Relaxed structures: Sr2TiRuO6

Shear strain was applied to Sr2TiRuO6 between [100] and [001]. The strain is the decrease of the right angle between them, in hundredths of a radian. Only the atoms relaxed in the strained cells.

Sr2TiRuO6 (P4/mmm), +1.5% shear strain between [100] and [001], spin-polarized, relaxed in PBE (VASP):
{"group": "P2/m", "cell": {"a": 3.932, "b": 3.931, "c": 7.948, "beta": 90.86}, "sites": [["O", "1b", 0, 0.5, 0], ["O", "1d", 0.5, 0, 0], ["O", "1f", 0, 0.5, 0.5], ["O", "1g", 0.5, 0, 0.5], ["O", "2n", 0.4978, 0.5, 0.7541], ["Ru", "1h", 0.5, 0.5, 0.5], ["Sr", "2m", 0.0018, 0, 0.2451], ["Ti", "1e", 0.5, 0.5, 0]]}

Sr2TiRuO6 (P4/mmm), +3% shear strain between [100] and [001], spin-polarized, relaxed in PBE (VASP):
{"group": "P2/m", "cell": {"a": 3.932, "b": 3.931, "c": 7.948, "beta": 91.72}, "sites": [["O", "1b", 0, 0.5, 0], ["O", "1d", 0.5, 0, 0], ["O", "1f", 0, 0.5, 0.5], ["O", "1g", 0.5, 0, 0.5], ["O", "2n", 0.4957, 0.5, 0.7541], ["Ru", "1h", 0.5, 0.5, 0.5], ["Sr", "2m", 0.0036, 0, 0.245], ["Ti", "1e", 0.5, 0.5, 0]]}

Sr2TiRuO6 (P4/mmm), +4.5% shear strain between [100] and [001], spin-polarized, relaxed in PBE (VASP):
{"group": "P2/m", "cell": {"a": 3.932, "b": 3.931, "c": 7.95, "beta": 92.58}, "sites": [["O", "1b", 0, 0.5, 0], ["O", "1d", 0.5, 0, 0], ["O", "1f", 0, 0.5, 0.5], ["O", "1g", 0.5, 0, 0.5], ["O", "2n", 0.4937, 0.5, 0.7541], ["Ru", "1h", 0.5, 0.5, 0.5], ["Sr", "2m", 0.0054, 0, 0.2449], ["Ti", "1e", 0.5, 0.5, 0]]}
